AgTlGeH6 (P312)

AgTlGeH6 was built from AgTlGeF6 (P312) by replacing F by H.

We optimised the atoms and lattice with plane-wave r2SCAN in our DFT code, keeping the symmetry. For comparison we relaxed it with the hybrid HSE06 (our DFT code), PBEsol (our DFT code) and the machine-learned potential SevenNet-l3i5.

Computing times, on virtual CPUs of a shared AMD EPYC server
Method | k-points | One run
r2SCAN (our DFT code) | 6×6×6 | 29 s on 1 CPU
PBEsol (our DFT code) | 6×6×6 | 16 s on 1 CPU
r2SCAN+SOC (our DFT code) | 6×6×6 | 53 s on 1 CPU
TASK (VASP) | 6×6×6 | not given
HSE06 (our DFT code) | 6×6×6 | 75 s on 2 CPUs
SevenNet-l3i5 | n/a | under 1 s on 1 CPU
One run is the wall time to compute the 9-atom cell from scratch, at fixed geometry with those k-points, plus any analysis of its bands, orbitals and charges, which differs between methods.

A machine-learned potential finds that this structure, once disturbed, distorts and gains at least 92 meV per atom. HSE06 tends to make a metal's bands too wide and its moments too large, so a GGA is often nearer to measurement. The density of states is a broadened average over interpolated bands, and can be 20% or more from the value at the Fermi level itself.

Property | Method and value
Formation energy (eV/atom) | r2SCAN gives 0.423, HSE06 gives 0.432, PBEsol gives 0.381, SevenNet-l3i5 gives 0.369
Volume per atom (Å³) | r2SCAN gives 12.74, HSE06 gives 13.51, PBEsol gives 12.01, SevenNet-l3i5 gives 13.96
Density of states at E_F (states/eV per atom) | r2SCAN gives 0.07, HSE06 gives 0.04, PBEsol gives 0.11
Highest phonon at Γ (cm⁻¹) | r2SCAN gives 1409, HSE06 gives 1511, PBEsol gives 1142, SevenNet-l3i5 gives 1189

It has no band gap in r2SCAN. It has none in HSE06 either.

At 0 K, r2SCAN finds it unstable, with imaginary vibration at the zone centre (down to 81i cm⁻¹). In r2SCAN it is unstable against its elements.

The crystal is trigonal (P312). Its primitive cell in fractional coordinates:
a, b, c = 5.078, 5.078, 5.135 Å; α, β, γ = 90°, 90°, 120°
H 0.3911 0.0534 0.6909
H 0.9466 0.3376 0.6909
H 0.6624 0.6089 0.6909
H 0.9466 0.6089 0.3091
H 0.6624 0.0534 0.3091
H 0.3911 0.3376 0.3091
Ge 0.6667 0.3333 0.5
Ag 0.3333 0.6667 0.5
Tl 0 0 0